Crystal record: Nb3C2 (R3m)

Nb3C2 was built from Zr3C2 (R3m; itself made from Hf3N2 by substitution) by replacing Zr by Nb.

The geometry is from PBEsol (our DFT code, 420 eV cutoff) under symmetry constraints. Values from the machine-learned potential PET-OMAD-S follow a separate relaxation.

Computing times, on virtual CPUs of a shared AMD EPYC server
Method | k-points | One run
PBEsol (our DFT code) | 12×12×12 | 56 s on 1 CPU
r2SCAN (our DFT code) | 12×12×12 | 48 s on 1 CPU
v2-sregTM (VASP) | 12×12×12 | not given
HSE06 (our DFT code) | 10×10×10 | 1.8 min on 6 CPUs
HISS (our DFT code) | 10×10×10 | 1.8 min on 6 CPUs
PET-OMAD-S | n/a | under 1 s on 1 CPU
PBEsol+DMFT (w2dynamics) | 12×12×12 | not given
One run is the wall time to compute the 5-atom cell from scratch, at fixed geometry with those k-points, plus any analysis of its bands, orbitals and charges, which differs between methods. DMFT's k-points and times are for primitive cells, which can have fewer atoms, and one run covers its bands and all the iterations of its loop.

The formation energy's elemental references include diamond-cubic C. The plasma energy is the unscreened one, from the bands' slopes on the Fermi surface, which was sampled on a fine grid of its own, and not on the k-mesh. It is not the plasmon's energy, which is shifted by transitions between bands. Among metals that have been measured, Drude fits to optical data mostly come within 10% of such values for simple and noble metals. They are up to about 40% lower for transition metals and their compounds, and lower still for strongly correlated ones. The mean over directions is a root mean square. The resistivity is only the part that phonons cause in a perfect, ordered crystal, by the Boltzmann equation with harmonic phonons and no thermal expansion. In tests, half of 74 compounds measured 1.1 to 2 times r2SCAN's value, or 1.2 to 2.1 times PBEsol's, in part from their defects. A quarter measured more, carbides often several times as much, and a few about a third less than was computed. The mean over directions is the inverse of the mean conductivity, and is near a polycrystal's value.

Method | Formation energy (eV/atom) | Volume per atom (Å³) | Resistivity from phonons at 300 K (mean over directions), in μΩ cm | Drude plasma energy (mean over directions), in eV
PBEsol | −0.536 | 12.77 | 32.9 | 4.25
PET-OMAD-S | −0.550 | 12.78 | n/a | n/a

It has no band gap in PBEsol, and the states at the Fermi level are mainly Nb d. It has none in HSE06 or HISS either. Dynamical mean-field theory (PBEsol+DMFT in w2dynamics; U = 3 eV and J = 0.48 eV on Nb d) describes the paramagnet at 600 K. Such results depend on U and J. The paramagnet is a Fermi liquid. It has a mass enhancement of 1.1 and no large unscreened d moment.

At 0 K, PBEsol finds no imaginary vibration in a supercell of 625 atoms.

data_Nb3C2
_symmetry_space_group_name_H-M 'R3m'
_symmetry_Int_Tables_number 160
_cell_length_a 3.134
_cell_length_b 3.134
_cell_length_c 22.522
_cell_angle_alpha 90
_cell_angle_beta 90
_cell_angle_gamma 120
loop_
_atom_site_label
_atom_site_fract_x
_atom_site_fract_y
_atom_site_fract_z
C1 0 0 0.3844
C2 0 0 0.5045
Nb1 0 0 0.0006
Nb2 0 0 0.7775
Nb3 0 0 0.2219